Relaxed structures: MnRh4AuGa2

In MnRh4AuGa2, one Ga atom in 8 (next to 4 Au and 8 Rh) was replaced by Al or Hg. All runs used one cell of 32 atoms, in which the atoms and the lattice relaxed.

Al substituting for Ga (next to 4 Au and 8 Rh) in MnRh4AuGa2 (P4/mmm), 1 in 8, spin-polarized, relaxed in PBEsol:
{"group": "I4/mmm", "cell": {"a": 8.0, "c": 13.815}, "sites": [["Al", "2a", 0, 0, 0], ["Au", "8h", 0.2469, 0.2469, 0], ["Ga", "2b", 0, 0, 0.5], ["Ga", "4c", 0, 0.5, 0], ["Ga", "8f", 0.25, 0.25, 0.25], ["Mn", "4d", 0, 0.5, 0.25], ["Mn", "4e", 0, 0, 0.251], ["Rh", "16n", 0, 0.2492, 0.1359], ["Rh", "16n", 0, 0.2503, 0.3661]]}

Hg substituting for Ga (next to 4 Au and 8 Rh) in MnRh4AuGa2 (P4/mmm), 1 in 8, spin-polarized, relaxed in PBEsol:
{"group": "I4/mmm", "cell": {"a": 8.03, "c": 13.874}, "sites": [["Au", "8h", 0.2475, 0.2475, 0.5], ["Ga", "2b", 0, 0, 0.5], ["Ga", "4c", 0, 0.5, 0], ["Ga", "8f", 0.25, 0.25, 0.25], ["Hg", "2a", 0, 0, 0], ["Mn", "4d", 0, 0.5, 0.25], ["Mn", "4e", 0, 0, 0.2484], ["Rh", "16n", 0, 0.2481, 0.364], ["Rh", "16n", 0, 0.2567, 0.1374]]}
